Relaxed structures: InGaPSb

In InGaPSb, every P atom was replaced by N or As. Each began in the structure of InGaPSb, and the atoms and the lattice relaxed within its symmetry.

InGaPSb (P21/m), relaxed in HSE06:
{"group": "P2_1/m", "cell": {"a": 3.783, "b": 5.05, "c": 9.739, "beta": 96.27}, "sites": [["Ga", "2e", 0.3259, 0.25, 0.5644], ["In", "2e", 0.1495, 0.75, 0.8564], ["P", "2e", 0.2117, 0.75, 0.5883], ["Sb", "2e", 0.3025, 0.75, 0.1629]]}

InGaAsSb (P21/m), unstable to distortion according to a learned potential, relaxed in PBEsol:
{"group": "P2_1/m", "cell": {"a": 3.802, "b": 4.974, "c": 10.06, "beta": 94.94}, "sites": [["As", "2e", 0.1708, 0.75, 0.5905], ["Ga", "2e", 0.3699, 0.25, 0.5766], ["In", "2e", 0.2437, 0.75, 0.8688], ["Sb", "2e", 0.2655, 0.75, 0.1652]]}

InGaAsSb (P21/m), unstable to distortion according to a learned potential, relaxed in r2SCAN:
{"group": "P2_1/m", "cell": {"a": 3.91, "b": 5.079, "c": 10.071, "beta": 98.37}, "sites": [["As", "2e", 0.1984, 0.75, 0.5827], ["Ga", "2e", 0.3609, 0.25, 0.5761], ["In", "2e", 0.1537, 0.75, 0.8578], ["Sb", "2e", 0.3013, 0.75, 0.1593]]}

InGaAsSb (P21/m), unstable to distortion according to a learned potential, relaxed in HSE06:
{"group": "P2_1/m", "cell": {"a": 3.874, "b": 5.062, "c": 10.065, "beta": 96.9}, "sites": [["As", "2e", 0.1881, 0.75, 0.5862], ["Ga", "2e", 0.3614, 0.25, 0.5751], ["In", "2e", 0.1631, 0.75, 0.8619], ["Sb", "2e", 0.297, 0.75, 0.161]]}

InGaAsSb (P21/m), held on the lattice of InGaPSb, relaxed in PBEsol:
{"group": "P2_1/m", "cell": {"a": 3.723, "b": 4.996, "c": 9.775, "beta": 96.11}, "sites": [["As", "2e", 0.1784, 0.75, 0.5938], ["Ga", "2e", 0.3691, 0.25, 0.5783], ["In", "2e", 0.3206, 0.75, 0.873], ["Sb", "2e", 0.2167, 0.75, 0.1663]]}

InGaAsSb (P21/m), held on the lattice of InGaPSb, relaxed in r2SCAN:
{"group": "P2_1/m", "cell": {"a": 3.799, "b": 5.047, "c": 9.803, "beta": 97.44}, "sites": [["As", "2e", 0.2024, 0.75, 0.5877], ["Ga", "2e", 0.3503, 0.25, 0.5754], ["In", "2e", 0.1425, 0.75, 0.8601], ["Sb", "2e", 0.3005, 0.75, 0.1598]]}

InGaAsSb (P21/m), held on the lattice of InGaPSb, relaxed in HSE06:
{"group": "P2_1/m", "cell": {"a": 3.782, "b": 5.047, "c": 9.742, "beta": 96.29}, "sites": [["As", "2e", 0.1818, 0.75, 0.5919], ["Ga", "2e", 0.3648, 0.25, 0.5757], ["In", "2e", 0.3254, 0.75, 0.8714], ["Sb", "2e", 0.2295, 0.75, 0.1653]]}
